Relaxed structures: SrF2

Films of SrF2 with (110) faces were cut to different thicknesses. Each has the bulk's composition, and bare surfaces. The in-plane lattice was held at the bulk's, and all atoms relaxed.

SrF2 (Fm-3m), relaxed in LDA (GPAW):
{"group": "Fm-3m", "cell": {"a": 5.67}, "sites": [["F", "8c", 0.25, 0.25, 0.25], ["Sr", "4a", 0, 0, 0]]}

The (110) surface of SrF2 (Fm-3m), 6.0 Å film, relaxed in LDA (GPAW):
9
Lattice="5.6705 0 0 0 4.0096 0 0 0 17.0096" pbc="T T F"
F 1.492 0 6.533
F 4.179 0 6.533
Sr 2.835 2.005 6.606
Sr 0 0 8.505
F 1.422 2.005 8.505
F 4.249 2.005 8.505
Sr 2.835 2.005 10.404
F 1.492 0 10.477
F 4.179 0 10.477

The (110) surface of SrF2 (Fm-3m), 8.0 Å film, relaxed in LDA (GPAW):
12
Lattice="5.6705 0 0 0 4.0096 0 0 0 19.0145" pbc="T T F"
F 1.496 0 6.511
F 4.175 0 6.511
Sr 2.835 2.005 6.655
Sr 0 0 8.41
F 1.418 2.005 8.541
F 4.252 2.005 8.541
F 1.417 0 10.474
F 4.254 0 10.474
Sr 2.835 2.005 10.604
Sr 0 0 12.36
F 1.339 2.005 12.504
F 4.331 2.005 12.504

The (110) surface of SrF2 (Fm-3m), 10.0 Å film, relaxed in LDA (GPAW):
15
Lattice="5.6705 0 0 0 4.0096 0 0 0 21.0193" pbc="T T F"
F 1.494 0 6.515
F 4.177 0 6.515
Sr 2.835 2.005 6.627
Sr 0 0 8.445
F 1.417 2.005 8.516
F 4.253 2.005 8.516
F 1.411 0 10.51
F 4.259 0 10.51
Sr 2.835 2.005 10.51
F 1.417 2.005 12.503
F 4.253 2.005 12.503
Sr 0 0 12.575
Sr 2.835 2.005 14.392
F 1.494 0 14.504
F 4.177 0 14.504

The (110) surface of SrF2 (Fm-3m), 12.0 Å film, relaxed in LDA (GPAW):
18
Lattice="5.6705 0 0 0 4.0096 0 0 0 23.0241" pbc="T T F"
F 1.494 0 6.508
F 4.176 0 6.508
Sr 2.835 2.005 6.635
Sr 0 0 8.426
F 1.418 2.005 8.523
F 4.252 2.005 8.523
F 1.415 0 10.488
F 4.255 0 10.488
Sr 2.835 2.005 10.544
Sr 0 0 12.48
F 1.42 2.005 12.536
F 4.25 2.005 12.536
F 1.417 0 14.501
F 4.253 0 14.501
Sr 2.835 2.005 14.598
Sr 0 0 16.389
F 1.341 2.005 16.516
F 4.33 2.005 16.516
